Relaxed structures: KMgAsO4

In KMgAsO4, a fraction x of the Mg atoms was replaced by Zn. Every composition used one cell of 21 atoms with 3 of these sites, and the atoms and the lattice relaxed.

KMgAsO4 (C2), relaxed in HSE06 (VASP):
{"group": "C2", "cell": {"a": 7.906, "b": 7.957, "c": 5.589, "beta": 134.97}, "sites": [["As", "2b", 0, 0.25, 0.5], ["K", "2a", 0, 0.9998, 0], ["Mg", "2a", 0, 0.5001, 0], ["O", "4c", 0.106, 0.3688, 0.3798], ["O", "4c", 0.2261, 0.1312, 0.832]]}

KMgAsO4 (started in C2), relaxed in PBEsol (VASP):
{"group": "I-4", "cell": {"a": 5.591, "c": 7.894}, "sites": [["As", "2d", 0, 0.5, 0.75], ["K", "2a", 0, 0, 0], ["Mg", "2b", 0, 0, 0.5], ["O", "8g", 0.1143, 0.2733, 0.6301]]}

KMgAsO4 (started in C2), relaxed in r2SCAN (VASP):
{"group": "I-4", "cell": {"a": 5.587, "c": 7.88}, "sites": [["As", "2d", 0, 0.5, 0.75], ["K", "2a", 0, 0, 0], ["Mg", "2b", 0, 0, 0.5], ["O", "8g", 0.1092, 0.2732, 0.6306]]}

K3Mg2ZnAs3O12 (C2), relaxed in PBEsol (VASP):
{"group": "C2", "cell": {"a": 17.664, "b": 7.831, "c": 5.588, "beta": 108.44}, "sites": [["As", "2b", 0, 0.7465, 0.5], ["As", "4c", 0.1654, 0.2518, 0.1643], ["K", "2a", 0, 0.0005, 0], ["K", "4c", 0.1674, 0.4995, 0.6655], ["Mg", "4c", 0.1662, 0.0003, 0.6646], ["O", "4c", 0.041, 0.6281, 0.7679], ["O", "4c", 0.0757, 0.8664, 0.4597], ["O", "4c", 0.0894, 0.3676, 0.2138], ["O", "4c", 0.1276, 0.1336, 0.8968], ["O", "4c", 0.2041, 0.1292, 0.427], ["O", "4c", 0.2406, 0.3752, 0.1284], ["Zn", "2a", 0, 0.4996, 0]]}

K3Mg2ZnAs3O12 (C2), relaxed in r2SCAN (VASP):
{"group": "C2", "cell": {"a": 17.663, "b": 7.82, "c": 5.586, "beta": 108.43}, "sites": [["As", "2b", 0, 0.7472, 0.5], ["As", "4c", 0.1657, 0.2514, 0.1625], ["K", "2a", 0, 0.0045, 0], ["K", "4c", 0.1669, 0.4978, 0.6652], ["Mg", "4c", 0.1661, 0.0004, 0.662], ["O", "4c", 0.0395, 0.6287, 0.7653], ["O", "4c", 0.0754, 0.8667, 0.4627], ["O", "4c", 0.0897, 0.3655, 0.2089], ["O", "4c", 0.1293, 0.1371, 0.8933], ["O", "4c", 0.2025, 0.1262, 0.4202], ["O", "4c", 0.2409, 0.3756, 0.1343], ["Zn", "2a", 0, 0.4995, 0]]}

K3MgZn2As3O12 (C2), relaxed in r2SCAN (VASP):
{"group": "C2", "cell": {"a": 17.665, "b": 7.758, "c": 5.587, "beta": 108.43}, "sites": [["As", "2b", 0, 0.5806, 0.5], ["As", "4c", 0.1676, 0.0847, 0.1648], ["K", "2a", 0, 0.3368, 0], ["K", "4c", 0.1664, 0.8317, 0.6648], ["Mg", "2a", 0, 0.8328, 0], ["O", "4c", 0.0369, 0.7008, 0.3101], ["O", "4c", 0.0755, 0.4612, 0.6924], ["O", "4c", 0.0925, 0.9614, 0.9822], ["O", "4c", 0.128, 0.2086, 0.3457], ["O", "4c", 0.2073, 0.1984, 0.9734], ["O", "4c", 0.2433, 0.9697, 0.3649], ["Zn", "4c", 0.1672, 0.3334, 0.6642]]}

KZnAsO4 (C2), relaxed in HSE06 (VASP):
{"group": "C2", "cell": {"a": 7.908, "b": 7.848, "c": 5.59, "beta": 134.96}, "sites": [["As", "2b", 0, 0.25, 0.5], ["K", "2a", 0, 0.9997, 0], ["O", "4c", 0.1157, 0.3684, 0.3911], ["O", "4c", 0.2244, 0.1316, 0.8401], ["Zn", "2a", 0, 0.5002, 0]]}

KZnAsO4 (C2), relaxed in PBEsol (VASP):
{"group": "C2", "cell": {"a": 7.898, "b": 7.689, "c": 5.585, "beta": 134.99}, "sites": [["As", "2b", 0, 0.25, 0.5], ["K", "2a", 0, 0, 0], ["O", "4c", 0.1238, 0.3696, 0.3966], ["O", "4c", 0.2272, 0.1304, 0.851], ["Zn", "2a", 0, 0.5, 0]]}

KZnAsO4 (C2), relaxed in r2SCAN (VASP):
{"group": "C2", "cell": {"a": 7.908, "b": 7.687, "c": 5.591, "beta": 134.97}, "sites": [["As", "2b", 0, 0.75, 0.5], ["K", "2a", 0, 0.0002, 0], ["O", "4c", 0.1194, 0.6307, 0.3935], ["O", "4c", 0.2259, 0.8693, 0.8453], ["Zn", "2a", 0, 0.4998, 0]]}
